Orthorhombic Ca2DyCoSb3 from first principles

The starting structure is that of Ca3AlSb3 (Pnma), with the Ca on one of its sites replaced by Dy, and Al replaced by Co.

VASP relaxed the atoms and the lattice in PBE, with PBE PAW potentials (Ca_pv, Co, Sb, Dy_3), a 520 eV cutoff, Gaussian smearing of 0.1 eV and 2×6×2 k-points along the computed cell's own vectors. The spins are collinear and spin–orbit coupling is left out, so no moment has an orbital part. An atom's moment is the part within a sphere round it, so the atoms' moments needn't add up to the cell's. In a test, such moments on V to Ni lay typically 0.2 to 0.4 μB from measured ordered moments. In a test, a search of spin orders like the one below ended with antiparallel spins for three in four known antiferromagnets, and with parallel ones for seven in eight ferromagnets.

Computing times, on virtual CPUs of a shared server
Method | k-points | Work | Runs | Total CPU time
PBE (VASP) | 2×6×2 | 1 cell of 28 atoms, relaxed | 4 | 11 h
A total includes any relaxation, mostly from another method's geometry, and further runs for band edges, spin states, other properties or references, whose cells and meshes can differ.

The 4f electrons of Dy are frozen in the core, as in Dy³⁺, so no computed moment includes theirs. By Hund's rules the free ion has 10 μB, from spin and orbit together, and a crystal's field can lower that. The PBE formation energy is against the pure elements, each relaxed by the same method, and has no fitted corrections. In a test on known compounds, such values lay typically 0.05 eV per atom from measured enthalpies, and over 0.18 in one case of ten. It doesn't show whether the crystal is stable against other compounds.

Net spin moment of the 28-atom cell, without the 4f electrons of Dy: PBE gives 7.93 μB
Formation energy: PBE gives −0.713 eV/atom
Volume: PBE gives 27.58 Å³ per atom

In PBE the state given has parallel spins, and no gap or one of under 0.1 eV. Its spins started with sizes of 2.5 μB on Co. The crystal was first relaxed from a start with parallel spins, and two other patterns of signs were then tried at that geometry. The first state is the one given. The nearest other had antiparallel spins that cancel, and lay 17 meV per atom of Co above it. An order that wasn't tried may lie lower. The relaxation kept the symmetry of the atoms and their starting spins. Any distortions of under 0.02 Å were then averaged out.

The crystal is orthorhombic, Pnma (No. 62), with a = 12.367 Å, b = 4.477 Å, c = 13.947 Å. These and the sites are of the conventional cell, and the computed one has 28 atoms.

Element | Site | Position | Spin moment in PBE, without the 4f electrons of Dy (μB)
Ca | 4c | 0.1384, 3/4, 0.4863 | 0.03
Ca | 4c | 0.2900, 1/4, 0.2760 | 0.03
Co | 4c | 0.0546, 1/4, 0.7082 | 1.51
Sb | 4c | 0.2449, 1/4, 0.6196 | 0.04
Sb | 4c | 0.1022, 1/4, 0.8951 | 0.02
Sb | 4c | 0.0367, 1/4, 0.3384 | 0.03
Dy | 4c | 0.0681, 1/4, 0.1143 | 0.06